Relaxed structures: LiTaCoAl

One point defect at a time was put into LiTaCoAl: Ta-on-Li antisite; Al vacancy; Al-on-Ta antisite. The perfect cell has 32 atoms. Its lattice was held, and the atoms relaxed.

A neutral Ta-on-Li antisite in LiTaCoAl (F-43m), 32-atom cell, spin-polarized, relaxed in r2SCAN:
{"group": "F-43m", "cell": {"a": 11.803}, "sites": [["Al", "16e", 0.1239, 0.1239, 0.3761], ["Al", "16e", 0.1281, 0.1281, 0.8719], ["Co", "4c", 0.25, 0.25, 0.25], ["Co", "4d", 0.25, 0.25, 0.75], ["Co", "24f", 0, 0, 0.2521], ["Li", "4b", 0, 0, 0.5], ["Li", "24g", 0.0011, 0.25, 0.75], ["Ta", "4a", 0, 0, 0], ["Ta", "16e", 0.1241, 0.1241, 0.6241], ["Ta", "16e", 0.1287, 0.1287, 0.1287]]}

A neutral Ta-on-Li antisite in LiTaCoAl (F-43m), 32-atom cell, spin-polarized, relaxed in PBEsol (doubtful):
{"group": "F-43m", "cell": {"a": 11.769}, "sites": [["Al", "16e", 0.1242, 0.1242, 0.3758], ["Al", "16e", 0.1282, 0.1282, 0.8718], ["Co", "4c", 0.25, 0.25, 0.25], ["Co", "4d", 0.25, 0.25, 0.75], ["Co", "24f", 0, 0, 0.2522], ["Li", "4b", 0, 0, 0.5], ["Li", "24g", 0.0013, 0.25, 0.75], ["Ta", "4a", 0, 0, 0], ["Ta", "16e", 0.124, 0.124, 0.624], ["Ta", "16e", 0.1282, 0.1282, 0.1282]]}

A neutral Ta-on-Li antisite in LiTaCoAl (F-43m), 32-atom cell, spin-polarized, relaxed in r2SCAN+rVV10:
{"group": "F-43m", "cell": {"a": 11.776}, "sites": [["Al", "16e", 0.1239, 0.1239, 0.3761], ["Al", "16e", 0.1281, 0.1281, 0.8719], ["Co", "4c", 0.25, 0.25, 0.25], ["Co", "4d", 0.25, 0.25, 0.75], ["Co", "24f", 0, 0, 0.2521], ["Li", "4b", 0, 0, 0.5], ["Li", "24g", 0.0011, 0.25, 0.75], ["Ta", "4a", 0, 0, 0], ["Ta", "16e", 0.1241, 0.1241, 0.6241], ["Ta", "16e", 0.1287, 0.1287, 0.1287]]}

A neutral Al vacancy in LiTaCoAl (F-43m), 32-atom cell, relaxed in r2SCAN:
{"group": "F-43m", "cell": {"a": 11.803}, "sites": [["Al", "4b", 0, 0, 0.5], ["Al", "24g", 0.0014, 0.25, 0.25], ["Co", "16e", 0.1243, 0.1243, 0.3757], ["Co", "16e", 0.1274, 0.1274, 0.8726], ["Li", "16e", 0.1188, 0.1188, 0.1188], ["Li", "16e", 0.1243, 0.1243, 0.6243], ["Ta", "4c", 0.25, 0.25, 0.25], ["Ta", "4d", 0.25, 0.25, 0.75], ["Ta", "24f", 0, 0, 0.2501]]}

A neutral Al vacancy in LiTaCoAl (F-43m), 32-atom cell, relaxed in PBEsol:
{"group": "F-43m", "cell": {"a": 11.769}, "sites": [["Al", "4b", 0, 0, 0.5], ["Al", "24g", 0.0015, 0.25, 0.25], ["Co", "16e", 0.1243, 0.1243, 0.3757], ["Co", "16e", 0.1274, 0.1274, 0.8726], ["Li", "16e", 0.1182, 0.1182, 0.1182], ["Li", "16e", 0.1243, 0.1243, 0.6243], ["Ta", "4c", 0.25, 0.25, 0.25], ["Ta", "4d", 0.25, 0.25, 0.75], ["Ta", "24f", 0, 0, 0.2499]]}

A neutral Al vacancy in LiTaCoAl (F-43m), 32-atom cell, relaxed in r2SCAN+rVV10:
{"group": "F-43m", "cell": {"a": 11.776}, "sites": [["Al", "4b", 0, 0, 0.5], ["Al", "24g", 0.0014, 0.25, 0.25], ["Co", "16e", 0.1243, 0.1243, 0.3757], ["Co", "16e", 0.1273, 0.1273, 0.8727], ["Li", "16e", 0.1188, 0.1188, 0.1188], ["Li", "16e", 0.1242, 0.1242, 0.6242], ["Ta", "4c", 0.25, 0.25, 0.25], ["Ta", "4d", 0.25, 0.25, 0.75], ["Ta", "24f", 0, 0, 0.2499]]}

A neutral Al-on-Ta antisite in LiTaCoAl (F-43m), 32-atom cell, spin-polarized, relaxed in r2SCAN:
{"group": "F-43m", "cell": {"a": 11.803}, "sites": [["Al", "4a", 0, 0, 0], ["Al", "4b", 0, 0, 0.5], ["Al", "4d", 0.25, 0.25, 0.75], ["Al", "24g", 0.0008, 0.25, 0.75], ["Co", "16e", 0.122, 0.122, 0.878], ["Co", "16e", 0.1253, 0.1253, 0.3747], ["Li", "16e", 0.1249, 0.1249, 0.1249], ["Li", "16e", 0.1299, 0.1299, 0.6299], ["Ta", "4c", 0.25, 0.25, 0.25], ["Ta", "24f", 0, 0, 0.2496]]}

A neutral Al-on-Ta antisite in LiTaCoAl (F-43m), 32-atom cell, spin-polarized, relaxed in PBEsol:
{"group": "F-43m", "cell": {"a": 11.769}, "sites": [["Al", "4a", 0, 0, 0], ["Al", "4b", 0, 0, 0.5], ["Al", "4d", 0.25, 0.25, 0.75], ["Al", "24g", 0.0006, 0.25, 0.75], ["Co", "16e", 0.122, 0.122, 0.878], ["Co", "16e", 0.1253, 0.1253, 0.3747], ["Li", "16e", 0.1248, 0.1248, 0.1248], ["Li", "16e", 0.1299, 0.1299, 0.6299], ["Ta", "4c", 0.25, 0.25, 0.25], ["Ta", "24f", 0, 0, 0.2499]]}

A neutral Al-on-Ta antisite in LiTaCoAl (F-43m), 32-atom cell, spin-polarized, relaxed in r2SCAN+rVV10:
{"group": "F-43m", "cell": {"a": 11.776}, "sites": [["Al", "4a", 0, 0, 0], ["Al", "4b", 0, 0, 0.5], ["Al", "4d", 0.25, 0.25, 0.75], ["Al", "24g", 0.0009, 0.25, 0.75], ["Co", "16e", 0.1221, 0.1221, 0.8779], ["Co", "16e", 0.1253, 0.1253, 0.3747], ["Li", "16e", 0.1249, 0.1249, 0.1249], ["Li", "16e", 0.1299, 0.1299, 0.6299], ["Ta", "4c", 0.25, 0.25, 0.25], ["Ta", "24f", 0, 0, 0.2496]]}
